Relaxed structures: Sb4O4SeTe

In Sb4O4SeTe, every Sb atom was replaced by P, As or Y. Each began in the structure of Sb4O4SeTe, and the atoms and the lattice relaxed within its symmetry.

Sb4O4SeTe (C2/m), unstable to distortion according to a learned potential, relaxed in PBE+D3(BJ) (GPAW) (doubtful):
{"group": "C2/m", "cell": {"a": 12.46, "b": 3.818, "c": 7.693, "beta": 106.38}, "sites": [["O", "4i", 0.2478, 0, 0.3786], ["O", "4i", 0.248, 0.5, 0.1214], ["Sb", "4i", 0.1441, 0.5, 0.3437], ["Sb", "4i", 0.1521, 0.5, 0.8361], ["Se", "2c", 0, 0, 0.5], ["Te", "2a", 0, 0, 0]]}

As4O4SeTe (C2/m), unstable to distortion according to a learned potential, relaxed in PBE+D3(BJ) (GPAW):
{"group": "C2/m", "cell": {"a": 11.746, "b": 3.609, "c": 8.02, "beta": 105.28}, "sites": [["As", "4i", 0.1458, 0.5, 0.3976], ["As", "4i", 0.1518, 0.5, 0.8876], ["O", "4i", 0.2469, 0, 0.3872], ["O", "4i", 0.248, 0.5, 0.112], ["Se", "2c", 0, 0, 0.5], ["Te", "2a", 0, 0, 0]]}

Y4O4SeTe (C2/m), held on the lattice of Sb4O4SeTe, relaxed in PBE+D3(BJ) (GPAW):
{"group": "C2/m", "cell": {"a": 12.453, "b": 3.815, "c": 7.704, "beta": 106.25}, "sites": [["O", "4i", 0.2478, 0.5, 0.1258], ["O", "4i", 0.2491, 0, 0.3761], ["Se", "2c", 0, 0, 0.5], ["Te", "2a", 0, 0, 0], ["Y", "4i", 0.1562, 0.5, 0.3362], ["Y", "4i", 0.1602, 0.5, 0.831]]}
